Relaxed structures: Sc5Ge3

In Sc5Ge3, one Ge atom in 12 was replaced by V or Ru. All runs used one cell of 32 atoms, in which the atoms and the lattice relaxed.

V substituting for Ge in Sc5Ge3 (P63/mcm), 1 in 12, spin-polarized, relaxed in r2SCAN:
{"group": "Amm2", "cell": {"a": 11.751, "b": 13.941, "c": 7.919}, "sites": [["Ge", "2a", 0, 0, 0.6096], ["Ge", "4c", 0.2719, 0, 0.4028], ["Ge", "4d", 0, 0.1954, 0.1989], ["Ge", "4e", 0.5, 0.1937, 0.1928], ["Ge", "8f", 0.2455, 0.196, 0.8059], ["Sc", "2a", 0, 0, 0.242], ["Sc", "2b", 0.5, 0, 0.2286], ["Sc", "4c", 0.25, 0, 0.7607], ["Sc", "4d", 0, 0.1217, 0.8808], ["Sc", "4e", 0.5, 0.1218, 0.8701], ["Sc", "8f", 0.1246, 0.1642, 0.502], ["Sc", "8f", 0.2495, 0.1212, 0.1233], ["Sc", "8f", 0.3758, 0.175, 0.5012], ["V", "2b", 0.5, 0, 0.5782]]}

V substituting for Ge in Sc5Ge3 (P63/mcm), 1 in 12, spin-polarized, relaxed in PBEsol:
{"group": "Amm2", "cell": {"a": 11.609, "b": 13.768, "c": 7.849}, "sites": [["Ge", "2a", 0, 0, 0.6081], ["Ge", "4c", 0.2684, 0, 0.4036], ["Ge", "4d", 0, 0.1969, 0.1994], ["Ge", "4e", 0.5, 0.1947, 0.1922], ["Ge", "8f", 0.2457, 0.1972, 0.805], ["Sc", "2a", 0, 0, 0.2413], ["Sc", "2b", 0.5, 0, 0.2344], ["Sc", "4c", 0.2521, 0, 0.7613], ["Sc", "4d", 0, 0.121, 0.8813], ["Sc", "4e", 0.5, 0.1183, 0.8657], ["Sc", "8f", 0.1248, 0.1641, 0.502], ["Sc", "8f", 0.2505, 0.1211, 0.1232], ["Sc", "8f", 0.3759, 0.173, 0.5018], ["V", "2b", 0.5, 0, 0.5814]]}

V substituting for Ge in Sc5Ge3 (P63/mcm), 1 in 12, spin-polarized, relaxed in HSE06:
{"group": "Amm2", "cell": {"a": 11.741, "b": 13.942, "c": 7.919}, "sites": [["Ge", "2a", 0, 0, 0.6092], ["Ge", "4c", 0.2713, 0, 0.4034], ["Ge", "4d", 0, 0.1955, 0.1994], ["Ge", "4e", 0.5, 0.1939, 0.194], ["Ge", "8f", 0.2454, 0.1964, 0.8055], ["Sc", "2a", 0, 0, 0.2412], ["Sc", "2b", 0.5, 0, 0.2263], ["Sc", "4c", 0.249, 0, 0.762], ["Sc", "4d", 0, 0.1213, 0.8811], ["Sc", "4e", 0.5, 0.1217, 0.8715], ["Sc", "8f", 0.1243, 0.1643, 0.5021], ["Sc", "8f", 0.2496, 0.1206, 0.1224], ["Sc", "8f", 0.3756, 0.1752, 0.5011], ["V", "2b", 0.5, 0, 0.5762]]}

Ru substituting for Ge in Sc5Ge3 (P63/mcm), 1 in 12, relaxed in r2SCAN:
{"group": "Amm2", "cell": {"a": 11.791, "b": 13.821, "c": 7.879}, "sites": [["Ge", "2a", 0, 0, 0.6069], ["Ge", "4c", 0.2627, 0, 0.4], ["Ge", "4d", 0, 0.1962, 0.1981], ["Ge", "4e", 0.5, 0.1937, 0.1922], ["Ge", "8f", 0.2461, 0.1975, 0.8054], ["Ru", "2b", 0.5, 0, 0.5942], ["Sc", "2a", 0, 0, 0.2405], ["Sc", "2b", 0.5, 0, 0.2496], ["Sc", "4c", 0.2558, 0, 0.7563], ["Sc", "4d", 0, 0.1211, 0.8799], ["Sc", "4e", 0.5, 0.1162, 0.8624], ["Sc", "8f", 0.1247, 0.1652, 0.5012], ["Sc", "8f", 0.2514, 0.1205, 0.1214], ["Sc", "8f", 0.377, 0.1694, 0.5046]]}

Ru substituting for Ge in Sc5Ge3 (P63/mcm), 1 in 12, relaxed in PBEsol:
{"group": "Amm2", "cell": {"a": 11.614, "b": 13.707, "c": 7.827}, "sites": [["Ge", "2a", 0, 0, 0.6061], ["Ge", "4c", 0.2613, 0, 0.4005], ["Ge", "4d", 0, 0.1969, 0.1984], ["Ge", "4e", 0.5, 0.1946, 0.1931], ["Ge", "8f", 0.2465, 0.1981, 0.805], ["Ru", "2b", 0.5, 0, 0.5934], ["Sc", "2a", 0, 0, 0.2401], ["Sc", "2b", 0.5, 0, 0.2473], ["Sc", "4c", 0.2546, 0, 0.7569], ["Sc", "4d", 0, 0.1208, 0.8802], ["Sc", "4e", 0.5, 0.1162, 0.8635], ["Sc", "8f", 0.1249, 0.1652, 0.5011], ["Sc", "8f", 0.2513, 0.1205, 0.1212], ["Sc", "8f", 0.3766, 0.1685, 0.5047]]}

Ru substituting for Ge in Sc5Ge3 (P63/mcm), 1 in 12, relaxed in HSE06:
{"group": "Amm2", "cell": {"a": 11.785, "b": 13.831, "c": 7.871}, "sites": [["Ge", "2a", 0, 0, 0.6062], ["Ge", "4c", 0.2637, 0, 0.4017], ["Ge", "4d", 0, 0.1965, 0.1988], ["Ge", "4e", 0.5, 0.1935, 0.192], ["Ge", "8f", 0.2454, 0.1981, 0.8051], ["Ru", "2b", 0.5, 0, 0.5924], ["Sc", "2a", 0, 0, 0.2393], ["Sc", "2b", 0.5, 0, 0.2509], ["Sc", "4c", 0.2574, 0, 0.7572], ["Sc", "4d", 0, 0.1207, 0.8804], ["Sc", "4e", 0.5, 0.1156, 0.8614], ["Sc", "8f", 0.1245, 0.1649, 0.5015], ["Sc", "8f", 0.2515, 0.1198, 0.1208], ["Sc", "8f", 0.3775, 0.1699, 0.5046]]}
